Relaxed structures: Ca3N2

Films of Ca3N2 with (11-20) faces were cut to different thicknesses. Each has the bulk's composition, and bare surfaces. The in-plane lattice was held at the bulk's, and all atoms relaxed.

Ca3N2 (P-3m1), relaxed in r2SCAN+rVV10:
{"group": "P-3m1", "cell": {"a": 3.88, "c": 6.485}, "sites": [["Ca", "1a", 0, 0, 0], ["Ca", "2d", "1/3", "2/3", 0.34], ["N", "2d", "1/3", "2/3", 0.7624]]}

The (11-20) surface of Ca3N2 (P-3m1), 5.8 Å film, relaxed in HSE06:
15
Lattice="6.638 0 0 0 6.7061 0 0 0 16.8345" pbc="T T F"
Ca 4.356 1.041 6.288
Ca 2.282 5.665 6.288
N 1.861 1.117 6.577
N 4.777 5.589 6.577
Ca 0 3.353 6.856
Ca 0 0 8.417
Ca 2.513 2.178 8.417
N 5.201 2.242 8.417
N 1.437 4.464 8.417
Ca 4.125 4.528 8.417
Ca 0 3.353 9.978
N 1.861 1.117 10.257
N 4.777 5.589 10.257
Ca 4.356 1.041 10.547
Ca 2.282 5.665 10.547

The (11-20) surface of Ca3N2 (P-3m1), 5.8 Å film, relaxed in PBEsol:
15
Lattice="6.6192 0 0 0 6.6415 0 0 0 16.8345" pbc="T T F"
Ca 4.338 1.05 6.299
Ca 2.282 5.592 6.299
N 1.855 1.093 6.603
N 4.764 5.548 6.603
Ca 0 3.321 6.864
Ca 0 0 8.417
Ca 2.513 2.163 8.417
N 5.202 2.218 8.417
N 1.417 4.423 8.417
Ca 4.106 4.478 8.417
Ca 0 3.321 9.971
N 1.855 1.093 10.232
N 4.764 5.548 10.232
Ca 4.338 1.05 10.536
Ca 2.282 5.592 10.536

The (11-20) surface of Ca3N2 (P-3m1), 5.8 Å film, relaxed in r2SCAN:
15
Lattice="6.5647 0 0 0 6.7221 0 0 0 16.8345" pbc="T T F"
Ca 4.325 1.044 6.265
Ca 2.239 5.678 6.265
N 1.824 1.116 6.585
N 4.74 5.606 6.585
Ca 0 3.361 6.856
Ca 0 0 8.417
Ca 2.512 2.179 8.417
N 5.136 2.242 8.417
N 1.428 4.48 8.417
Ca 4.053 4.543 8.417
Ca 0 3.361 9.978
N 1.824 1.116 10.25
N 4.74 5.606 10.25
Ca 4.325 1.044 10.569
Ca 2.239 5.678 10.569

The (11-20) surface of Ca3N2 (P-3m1), 5.8 Å film, relaxed in r2SCAN+rVV10:
15
Lattice="6.4855 0 0 0 6.7207 0 0 0 16.8345" pbc="T T F"
Ca 4.292 1.038 6.251
Ca 2.193 5.682 6.251
N 1.786 1.122 6.582
N 4.699 5.598 6.582
Ca 0 3.36 6.857
Ca 0 0 8.417
Ca 2.495 2.171 8.417
N 5.067 2.235 8.417
N 1.418 4.486 8.417
Ca 3.991 4.55 8.417
Ca 0 3.36 9.978
N 1.786 1.122 10.253
N 4.699 5.598 10.253
Ca 4.292 1.038 10.584
Ca 2.193 5.682 10.584

The (11-20) surface of Ca3N2 (P-3m1), 7.7 Å film, relaxed in HSE06:
20
Lattice="6.638 0 0 0 6.7061 0 0 0 18.7517" pbc="T T F"
Ca 4.101 1.201 6.362
Ca 2.537 5.505 6.362
N 1.816 1.052 6.746
N 4.822 5.654 6.746
Ca 0 3.353 6.773
Ca 0 0 7.83
N 5.144 2.21 8.135
N 1.494 4.496 8.135
Ca 2.107 2.295 8.636
Ca 4.531 4.411 8.636
Ca 4.531 1.058 10.116
Ca 2.107 5.648 10.116
N 1.494 1.143 10.617
N 5.144 5.563 10.617
Ca 0 3.353 10.922
Ca 0 0 11.979
N 4.822 2.301 12.006
N 1.816 4.405 12.006
Ca 2.537 2.152 12.389
Ca 4.101 4.554 12.389

The (11-20) surface of Ca3N2 (P-3m1), 7.7 Å film, relaxed in PBEsol:
20
Lattice="6.6192 0 0 0 6.6415 0 0 0 18.7517" pbc="T T F"
Ca 4.091 1.2 6.384
Ca 2.528 5.441 6.384
N 1.824 1.038 6.792
Ca 0 3.321 6.76
N 4.795 5.604 6.792
Ca 0 0 7.852
N 5.174 2.177 8.134
N 1.446 4.464 8.134
Ca 2.082 2.289 8.662
Ca 4.537 4.352 8.662
Ca 4.537 1.031 10.09
Ca 2.082 5.61 10.09
N 1.446 1.143 10.618
N 5.174 5.498 10.618
Ca 0 3.321 10.9
Ca 0 0 11.991
N 4.795 2.283 11.96
N 1.824 4.359 11.96
Ca 2.528 2.121 12.367
Ca 4.091 4.521 12.367

The (11-20) surface of Ca3N2 (P-3m1), 7.7 Å film, relaxed in r2SCAN:
20
Lattice="6.5647 0 0 0 6.7221 0 0 0 18.7517" pbc="T T F"
Ca 4.081 1.194 6.327
Ca 2.484 5.528 6.327
N 1.781 1.056 6.734
N 4.784 5.666 6.734
Ca 0 3.361 6.797
Ca 0 0 7.894
N 5.041 2.218 8.154
N 1.524 4.504 8.154
Ca 2.149 2.289 8.606
Ca 4.415 4.433 8.606
Ca 4.415 1.072 10.146
Ca 2.149 5.65 10.146
N 1.524 1.143 10.598
N 5.041 5.579 10.598
Ca 0 3.361 10.858
Ca 0 0 11.955
N 4.784 2.305 12.018
N 1.781 4.417 12.018
Ca 2.484 2.167 12.425
Ca 4.081 4.555 12.425

The (11-20) surface of Ca3N2 (P-3m1), 7.7 Å film, relaxed in r2SCAN+rVV10:
20
Lattice="6.4855 0 0 0 6.7207 0 0 0 18.7517" pbc="T T F"
Ca 4.05 1.186 6.311
Ca 2.435 5.534 6.311
N 1.747 1.063 6.722
N 4.738 5.658 6.722
Ca 0 3.36 6.806
Ca 0 0 7.934
N 4.958 2.217 8.168
N 1.527 4.503 8.168
Ca 2.154 2.282 8.588
Ca 4.332 4.439 8.588
Ca 4.332 1.079 10.163
Ca 2.154 5.642 10.163
N 1.527 1.143 10.584
N 4.958 5.578 10.584
Ca 0 3.36 10.818
Ca 0 0 11.946
N 4.738 2.298 12.03
N 1.747 4.423 12.03
Ca 2.435 2.174 12.441
Ca 4.05 4.547 12.441

The (11-20) surface of Ca3N2 (P-3m1), 9.6 Å film, relaxed in r2SCAN+rVV10:
25
Lattice="6.4855 0 0 0 6.7207 0 0 0 20.6689" pbc="T T F"
Ca 4.07 1.207 6.238
Ca 2.416 5.513 6.238
N 1.774 1.022 6.631
N 4.711 5.698 6.631
Ca 0 3.36 6.926
Ca 0 0 7.815
N 4.904 2.276 8.259
N 1.581 4.444 8.259
Ca 2.383 2.114 8.557
Ca 4.102 4.607 8.557
Ca 5.091 0.984 10.334
N 1.125 1.256 10.334
Ca 0 3.36 10.334
N 5.361 5.465 10.334
Ca 1.395 5.737 10.334
Ca 2.383 2.114 12.112
Ca 4.102 4.607 12.112
N 4.904 2.276 12.41
N 1.581 4.444 12.41
Ca 0 0 12.854
Ca 0 3.36 13.743
N 1.774 1.022 14.038
N 4.711 5.698 14.038
Ca 4.07 1.207 14.431
Ca 2.416 5.513 14.431

The (11-20) surface of Ca3N2 (P-3m1), 11.5 Å film, relaxed in HSE06:
30
Lattice="6.638 0 0 0 6.7061 0 0 0 22.5862" pbc="T T F"
Ca 4.167 1.169 6.3
Ca 2.471 5.537 6.3
N 1.807 1.02 6.671
N 4.831 5.686 6.671
Ca 0 3.353 6.845
Ca 0 0 7.947
N 5.074 2.247 8.191
N 1.564 4.459 8.191
Ca 2.296 2.225 8.504
Ca 4.342 4.481 8.504
Ca 4.451 1.068 10.217
Ca 2.187 5.638 10.217
N 1.58 1.162 10.462
Ca 0 3.353 10.518
N 5.058 5.544 10.462
Ca 0 0 12.068
N 5.058 2.191 12.124
N 1.58 4.515 12.124
Ca 2.187 2.285 12.369
Ca 4.451 4.421 12.369
Ca 4.342 1.128 14.082
Ca 2.296 5.578 14.082
N 1.564 1.106 14.396
N 5.074 5.6 14.396
Ca 0 3.353 14.639
Ca 0 0 15.741
N 4.831 2.333 15.915
N 1.807 4.373 15.915
Ca 2.471 2.184 16.286
Ca 4.167 4.522 16.286

The (11-20) surface of Ca3N2 (P-3m1), 11.5 Å film, relaxed in PBEsol:
30
Lattice="6.6192 0 0 0 6.6415 0 0 0 22.5862" pbc="T T F"
Ca 4.156 1.169 6.338
Ca 2.463 5.472 6.338
N 1.807 1.002 6.729
N 4.812 5.639 6.729
Ca 0 3.321 6.868
Ca 0 0 7.99
N 5.08 2.221 8.214
N 1.539 4.421 8.214
Ca 2.29 2.212 8.54
Ca 4.329 4.429 8.54
Ca 4.436 1.056 10.221
Ca 2.183 5.585 10.221
N 1.557 1.152 10.477
Ca 0 3.321 10.523
N 5.062 5.489 10.477
Ca 0 0 12.064
N 5.062 2.169 12.109
N 1.557 4.473 12.109
Ca 2.183 2.265 12.365
Ca 4.436 4.377 12.365
Ca 4.329 1.109 14.046
Ca 2.29 5.533 14.046
N 1.539 1.1 14.372
N 5.08 5.541 14.372
Ca 0 3.321 14.596
Ca 0 0 15.719
N 4.812 2.318 15.857
N 1.807 4.323 15.857
Ca 2.463 2.152 16.248
Ca 4.156 4.49 16.248

The (11-20) surface of Ca3N2 (P-3m1), 11.5 Å film, relaxed in r2SCAN:
30
Lattice="6.5647 0 0 0 6.7221 0 0 0 22.5862" pbc="T T F"
Ca 4.138 1.168 6.269
Ca 2.426 5.555 6.269
N 1.778 1.03 6.66
N 4.787 5.692 6.66
Ca 0 3.361 6.832
Ca 0 0 7.972
N 5.008 2.246 8.19
N 1.556 4.476 8.19
Ca 2.293 2.231 8.49
Ca 4.272 4.491 8.49
Ca 4.39 1.074 10.222
Ca 2.174 5.648 10.222
N 1.568 1.162 10.452
Ca 0 3.361 10.506
N 4.997 5.56 10.452
Ca 0 0 12.081
N 4.997 2.199 12.134
N 1.568 4.523 12.134
Ca 2.174 2.287 12.364
Ca 4.39 4.436 12.364
Ca 4.272 1.13 14.096
Ca 2.293 5.592 14.096
N 1.556 1.115 14.396
N 5.008 5.607 14.396
Ca 0 3.361 14.615
Ca 0 0 15.754
N 4.787 2.331 15.926
N 1.778 4.391 15.926
Ca 2.426 2.193 16.317
Ca 4.138 4.529 16.317

The (11-20) surface of Ca3N2 (P-3m1), 11.5 Å film, relaxed in r2SCAN+rVV10:
30
Lattice="6.4855 0 0 0 6.7207 0 0 0 22.5862" pbc="T T F"
Ca 4.108 1.16 6.258
Ca 2.377 5.56 6.258
N 1.747 1.04 6.654
N 4.738 5.68 6.654
Ca 0 3.36 6.828
Ca 0 0 8.007
N 4.945 2.242 8.202
N 1.54 4.479 8.202
Ca 2.277 2.229 8.483
Ca 4.208 4.492 8.483
Ca 4.333 1.076 10.231
Ca 2.153 5.644 10.231
N 1.551 1.16 10.443
N 4.934 5.561 10.443
Ca 0 3.36 10.486
Ca 0 0 12.1
N 4.934 2.2 12.143
N 1.551 4.52 12.143
Ca 2.153 2.284 12.355
Ca 4.333 4.437 12.355
Ca 4.208 1.132 14.103
Ca 2.277 5.589 14.103
N 1.54 1.119 14.385
N 4.945 5.602 14.385
Ca 0 3.36 14.579
Ca 0 0 15.758
N 4.738 2.32 15.932
N 1.747 4.401 15.932
Ca 2.377 2.2 16.328
Ca 4.108 4.521 16.328
